Computed properties of Ca2MgCu4 (I4/mcm)

The starting structure is a calculated one from the Alexandria database (agm003214328).

Method
r2SCAN: meta-GGA DFT (our DFT code), gave the structure
HSE06: hybrid DFT (our DFT code), at the r2SCAN geometry
PBEsol: plane-wave DFT (our DFT code), relaxed for itself
PET-OMAD-S: machine-learned potential, relaxed for itself

Computing times, on virtual CPUs of a shared AMD EPYC server
Method | k-points | One run
r2SCAN (our DFT code) | 6×6×6 | 2.1 min on 1 CPU
r2SCAN (VASP) | 6×6×6 | not given
PBEsol (our DFT code) | 6×6×6 | 85 s on 1 CPU
r2SCAN (our DFT code, second run) | 6×6×6 | 87 s on 1 CPU
mBEEF (VASP) | 6×6×6 | not given
HSE06 (our DFT code) | 6×6×6 | 76 s on 16 CPUs
PET-OMAD-S | n/a | under 1 s on 1 CPU
One run is the wall time to compute the 14-atom cell from scratch, at fixed geometry with those k-points, plus any analysis of its bands, orbitals and charges, which differs between methods.

HSE06 tends to make a metal's bands too wide and its moments too large, so a GGA is often nearer to measurement. The density of states is a broadened average over interpolated bands, and can be 20% or more from the value at the Fermi level itself.

Properties
Property | r2SCAN | HSE06 | PBEsol | PET-OMAD-S
Formation energy (eV/atom) | −0.043 | n/a | −0.032 | −0.034
Volume per atom (Å³) | 20.47 | n/a | 19.96 | 19.99
Bulk modulus (GPa) | n/a | n/a | n/a | 50
Density of states within 0.4 eV of E_F (states/eV per atom) | 0.43 | 0.38 | 0.46 | n/a
Highest phonon at Γ (cm⁻¹) | n/a | n/a | 260 | 258

It has no band gap in r2SCAN. It has none in HSE06 either.

Stability
At 0 K, PBEsol finds a vibration that is very soft or unstable.

Structure
The crystal is tetragonal (I4/mcm). Its primitive cell in POSCAR format:
Ca2MgCu4
1.0
-3.732 3.732 5.1437
3.732 -3.732 5.1437
3.732 3.732 -5.1437
Mg Ca Cu
2 4 8
Direct
0.75 0.75 0
0.25 0.25 0
0.1638 0.6638 0.8276
0.8362 0.3362 0.1724
0.6638 0.8362 0.5
0.3362 0.1638 0.5
0.4393 0.9393 0.7923
0.5607 0.0607 0.2077
0.9393 0.147 0.5
0.0607 0.853 0.5
0.147 0.647 0.2077
0.853 0.353 0.7923
0.647 0.4393 0.5
0.353 0.5607 0.5